Relaxed structures: YIr2Si2

In YIr2Si2, one Y atom in 6 was replaced by Zr, Hf or Ta. All runs used one cell of 30 atoms, in which the atoms and the lattice relaxed.

YIr2Si2 (Cmme), relaxed in r2SCAN (VASP):
{"group": "Cmme", "cell": {"a": 5.816, "b": 5.82, "c": 9.818}, "sites": [["Ir", "4a", 0.25, 0, 0], ["Ir", "4g", 0, 0.25, 0.6286], ["Si", "4b", 0.25, 0, 0.5], ["Si", "4g", 0, 0.25, 0.8694], ["Y", "4g", 0, 0.25, 0.2539]]}

YIr2Si2 (Cmme), relaxed in PBEsol (VASP):
{"group": "Cmme", "cell": {"a": 5.787, "b": 5.79, "c": 9.778}, "sites": [["Ir", "4a", 0.25, 0, 0], ["Ir", "4g", 0, 0.25, 0.6285], ["Si", "4b", 0.25, 0, 0.5], ["Si", "4g", 0, 0.25, 0.8687], ["Y", "4g", 0, 0.25, 0.2535]]}

Zr substituting for Y in YIr2Si2 (Cmme), 1 in 6, relaxed in r2SCAN (VASP):
{"group": "Cmm2", "cell": {"a": 5.804, "b": 17.408, "c": 9.783}, "sites": [["Ir", "2a", 0, 0, 0.6268], ["Ir", "2b", 0, 0.5, 0.3694], ["Ir", "4c", 0.25, 0.25, 0.0005], ["Ir", "4e", 0, 0.1646, 0.3704], ["Ir", "4e", 0, 0.3334, 0.6276], ["Ir", "8f", 0.2487, 0.0826, 0.0016], ["Si", "2a", 0, 0, 0.8683], ["Si", "2b", 0, 0.5, 0.1318], ["Si", "4c", 0.25, 0.25, 0.4967], ["Si", "4e", 0, 0.1654, 0.1314], ["Si", "4e", 0, 0.3342, 0.8701], ["Si", "8f", 0.2489, 0.4176, 0.498], ["Y", "2b", 0, 0.5, 0.7467], ["Y", "4e", 0, 0.1663, 0.7464], ["Y", "4e", 0, 0.333, 0.2542], ["Zr", "2a", 0, 0, 0.2637]]}

Zr substituting for Y in YIr2Si2 (Cmme), 1 in 6, relaxed in PBEsol (VASP):
{"group": "Cmm2", "cell": {"a": 5.775, "b": 17.326, "c": 9.743}, "sites": [["Ir", "2a", 0, 0, 0.6272], ["Ir", "2b", 0, 0.5, 0.3698], ["Ir", "4c", 0.25, 0.25, 0.0005], ["Ir", "4e", 0, 0.1648, 0.3705], ["Ir", "4e", 0, 0.3334, 0.6275], ["Ir", "8f", 0.2487, 0.0826, 0.0017], ["Si", "2a", 0, 0, 0.8679], ["Si", "2b", 0, 0.5, 0.1326], ["Si", "4c", 0.25, 0.25, 0.4969], ["Si", "4e", 0, 0.1656, 0.132], ["Si", "4e", 0, 0.3341, 0.8693], ["Si", "8f", 0.2492, 0.4175, 0.4982], ["Y", "2b", 0, 0.5, 0.7471], ["Y", "4e", 0, 0.1663, 0.7468], ["Y", "4e", 0, 0.3331, 0.2539], ["Zr", "2a", 0, 0, 0.2608]]}

Hf substituting for Y in YIr2Si2 (Cmme), 1 in 6, relaxed in r2SCAN (VASP):
{"group": "Cmm2", "cell": {"a": 5.796, "b": 17.38, "c": 9.791}, "sites": [["Hf", "2a", 0, 0, 0.2633], ["Ir", "2a", 0, 0, 0.6282], ["Ir", "2b", 0, 0.5, 0.3682], ["Ir", "4c", 0.25, 0.25, 0.0004], ["Ir", "4e", 0, 0.1635, 0.37], ["Ir", "4e", 0, 0.3336, 0.6271], ["Ir", "8f", 0.2484, 0.0826, 0.0023], ["Si", "2a", 0, 0, 0.8688], ["Si", "2b", 0, 0.5, 0.1316], ["Si", "4c", 0.25, 0.25, 0.496], ["Si", "4e", 0, 0.1655, 0.1316], ["Si", "4e", 0, 0.3342, 0.8698], ["Si", "8f", 0.2489, 0.4182, 0.4982], ["Y", "2b", 0, 0.5, 0.7473], ["Y", "4e", 0, 0.1665, 0.7462], ["Y", "4e", 0, 0.3328, 0.2542]]}

Hf substituting for Y in YIr2Si2 (Cmme), 1 in 6, relaxed in PBEsol (VASP):
{"group": "Cmm2", "cell": {"a": 5.768, "b": 17.299, "c": 9.755}, "sites": [["Hf", "2a", 0, 0, 0.2601], ["Ir", "2a", 0, 0, 0.6285], ["Ir", "2b", 0, 0.5, 0.3687], ["Ir", "4c", 0.25, 0.25, 0.0003], ["Ir", "4e", 0, 0.1637, 0.3701], ["Ir", "4e", 0, 0.3334, 0.6273], ["Ir", "8f", 0.2485, 0.0826, 0.0023], ["Si", "2a", 0, 0, 0.8683], ["Si", "2b", 0, 0.5, 0.1324], ["Si", "4c", 0.25, 0.25, 0.4961], ["Si", "4e", 0, 0.1657, 0.1321], ["Si", "4e", 0, 0.3342, 0.8691], ["Si", "8f", 0.249, 0.418, 0.4986], ["Y", "2b", 0, 0.5, 0.7475], ["Y", "4e", 0, 0.1665, 0.7465], ["Y", "4e", 0, 0.333, 0.2539]]}

Ta substituting for Y in YIr2Si2 (Cmme), 1 in 6, relaxed in r2SCAN (VASP):
{"group": "Cmm2", "cell": {"a": 5.794, "b": 17.371, "c": 9.756}, "sites": [["Ir", "2a", 0, 0, 0.6233], ["Ir", "2b", 0, 0.5, 0.3673], ["Ir", "4c", 0.25, 0.25, 0.0009], ["Ir", "4e", 0, 0.1627, 0.3695], ["Ir", "4e", 0, 0.3328, 0.6268], ["Ir", "8f", 0.2469, 0.0821, 0.0027], ["Si", "2a", 0, 0, 0.8658], ["Si", "2b", 0, 0.5, 0.131], ["Si", "4c", 0.25, 0.25, 0.4938], ["Si", "4e", 0, 0.1648, 0.1313], ["Si", "4e", 0, 0.3352, 0.8707], ["Si", "8f", 0.2462, 0.418, 0.4974], ["Ta", "2a", 0, 0, 0.2777], ["Y", "2b", 0, 0.5, 0.7484], ["Y", "4e", 0, 0.1659, 0.7465], ["Y", "4e", 0, 0.3326, 0.2536]]}

Ta substituting for Y in YIr2Si2 (Cmme), 1 in 6, relaxed in PBEsol (VASP):
{"group": "Cmm2", "cell": {"a": 5.766, "b": 17.283, "c": 9.722}, "sites": [["Ir", "2a", 0, 0, 0.6241], ["Ir", "2b", 0, 0.5, 0.3681], ["Ir", "4c", 0.25, 0.25, 0.0007], ["Ir", "4e", 0, 0.1629, 0.3697], ["Ir", "4e", 0, 0.3328, 0.627], ["Ir", "8f", 0.2469, 0.082, 0.003], ["Si", "2a", 0, 0, 0.8656], ["Si", "2b", 0, 0.5, 0.1322], ["Si", "4c", 0.25, 0.25, 0.4939], ["Si", "4e", 0, 0.1651, 0.132], ["Si", "4e", 0, 0.3352, 0.8701], ["Si", "8f", 0.2468, 0.4179, 0.4977], ["Ta", "2a", 0, 0, 0.2713], ["Y", "2b", 0, 0.5, 0.7488], ["Y", "4e", 0, 0.1659, 0.7471], ["Y", "4e", 0, 0.3328, 0.2532]]}
